Relaxed structures: SrCd2N2

In SrCd2N2, a fraction x of the Sr atoms was replaced by Ba. Every composition used one cell of 10 atoms with 2 of these sites, and the atoms and the lattice relaxed.

SrCd2N2 (started in P-3m1), relaxed in PBEsol (our DFT code) (doubtful: it relaxed to a cell whose proportions differ from the given one's by over 8%):
{"group": "C2/m", "cell": {"a": 6.517, "b": 3.764, "c": 6.575, "beta": 90.0}, "sites": [["Cd", "4i", 0.1667, 0.5, 0.3571], ["N", "4i", 0.1667, 0.5, 0.7569], ["Sr", "2a", 0, 0, 0]]}

SrCd2N2 (started in P-3m1), relaxed in GAM (VASP):
{"group": "C2/m", "cell": {"a": 6.741, "b": 3.893, "c": 6.858, "beta": 90.01}, "sites": [["Cd", "4i", 0.1667, 0.5, 0.6437], ["N", "4i", 0.1667, 0.5, 0.2393], ["Sr", "2a", 0, 0, 0]]}

SrCd2N2 (P-3m1), relaxed in r2SCAN+rVV10 (our DFT code):
{"group": "P-3m1", "cell": {"a": 3.779, "c": 6.587}, "sites": [["Cd", "2d", "1/3", "2/3", 0.6421], ["N", "2d", "1/3", "2/3", 0.2442], ["Sr", "1a", 0, 0, 0]]}

SrCd2N2 (P-3m1), relaxed in HSEsol (our DFT code):
{"group": "P-3m1", "cell": {"a": 3.747, "c": 6.539}, "sites": [["Cd", "2d", "1/3", "2/3", 0.3567], ["N", "2d", "1/3", "2/3", 0.7536], ["Sr", "1a", 0, 0, 0]]}

SrCd2N2 (started in P-3m1), relaxed in rev-vdW-DF2 (CP2K):
{"group": "C2/m", "cell": {"a": 6.629, "b": 3.828, "c": 6.671, "beta": 90.0}, "sites": [["Cd", "4i", 0.1668, 0.5, 0.3576], ["N", "4i", 0.1666, 0.5, 0.7594], ["Sr", "2a", 0, 0, 0]]}

BaSrCd4N4 (C2/m), relaxed in PBEsol (our DFT code) (doubtful: it relaxed to a cell whose proportions differ from the given one's by over 8%):
{"group": "C2/m", "cell": {"a": 14.897, "b": 3.811, "c": 6.601, "beta": 116.3}, "sites": [["Ba", "2a", 0, 0, 0], ["Cd", "4i", 0.1807, 0, 0.8472], ["Cd", "4i", 0.1809, 0.5, 0.3477], ["N", "4i", 0.1257, 0, 0.4625], ["N", "4i", 0.1271, 0.5, 0.9564], ["Sr", "2d", 0, 0.5, 0.5]]}

BaSrCd4N4 (C2/m), relaxed in GAM (VASP):
{"group": "C2/m", "cell": {"a": 15.455, "b": 3.958, "c": 6.856, "beta": 116.33}, "sites": [["Ba", "2a", 0, 0, 0], ["Cd", "4i", 0.1811, 0.5, 0.3482], ["Cd", "4i", 0.1812, 0, 0.847], ["N", "4i", 0.1239, 0, 0.461], ["N", "4i", 0.1254, 0.5, 0.9541], ["Sr", "2d", 0, 0.5, 0.5]]}

BaSrCd4N4 (C2/m), relaxed in r2SCAN+rVV10 (our DFT code):
{"group": "C2/m", "cell": {"a": 14.951, "b": 3.828, "c": 6.633, "beta": 116.32}, "sites": [["Ba", "2a", 0, 0, 0], ["Cd", "4i", 0.1812, 0, 0.8476], ["Cd", "4i", 0.1814, 0.5, 0.3481], ["N", "4i", 0.1264, 0, 0.4633], ["N", "4i", 0.1279, 0.5, 0.9571], ["Sr", "2d", 0, 0.5, 0.5]]}

BaSrCd4N4 (C2/m), relaxed in HSEsol (our DFT code):
{"group": "C2/m", "cell": {"a": 14.845, "b": 3.792, "c": 6.572, "beta": 116.26}, "sites": [["Ba", "2a", 0, 0, 0], ["Cd", "4i", 0.1807, 0, 0.8472], ["Cd", "4i", 0.1808, 0.5, 0.3476], ["N", "4i", 0.1273, 0, 0.4639], ["N", "4i", 0.1287, 0.5, 0.9586], ["Sr", "2d", 0, 0.5, 0.5]]}

BaSrCd4N4 (C2/m), relaxed in rev-vdW-DF2 (CP2K):
{"group": "C2/m", "cell": {"a": 15.124, "b": 3.891, "c": 6.741, "beta": 116.41}, "sites": [["Ba", "2a", 0, 0, 0], ["Cd", "4i", 0.1815, 0.5, 0.3489], ["Cd", "4i", 0.1815, 0, 0.8475], ["N", "4i", 0.1247, 0, 0.4625], ["N", "4i", 0.127, 0.5, 0.9553], ["Sr", "2d", 0, 0.5, 0.5]]}

BaCd2N2 (P-3m1), relaxed in r2SCAN (our DFT code):
{"group": "P-3m1", "cell": {"a": 3.884, "c": 6.847}, "sites": [["Ba", "1a", 0, 0, 0], ["Cd", "2d", "1/3", "2/3", 0.6335], ["N", "2d", "1/3", "2/3", 0.2632]]}

BaCd2N2 (started in P-3m1), relaxed in GAM (VASP):
{"group": "C2/m", "cell": {"a": 6.95, "b": 4.013, "c": 7.005, "beta": 90.0}, "sites": [["Ba", "2a", 0, 0, 0], ["Cd", "4i", 0.1668, 0.5, 0.3675], ["N", "4i", 0.1665, 0.5, 0.7425]]}

BaCd2N2 (P-3m1), relaxed in r2SCAN+rVV10 (our DFT code):
{"group": "P-3m1", "cell": {"a": 3.865, "c": 6.816}, "sites": [["Ba", "1a", 0, 0, 0], ["Cd", "2d", "1/3", "2/3", 0.6337], ["N", "2d", "1/3", "2/3", 0.2626]]}

BaCd2N2 (P-3m1), relaxed in HSEsol (our DFT code):
{"group": "P-3m1", "cell": {"a": 3.827, "c": 6.769}, "sites": [["Ba", "1a", 0, 0, 0], ["Cd", "2d", "1/3", "2/3", 0.3652], ["N", "2d", "1/3", "2/3", 0.7363]]}
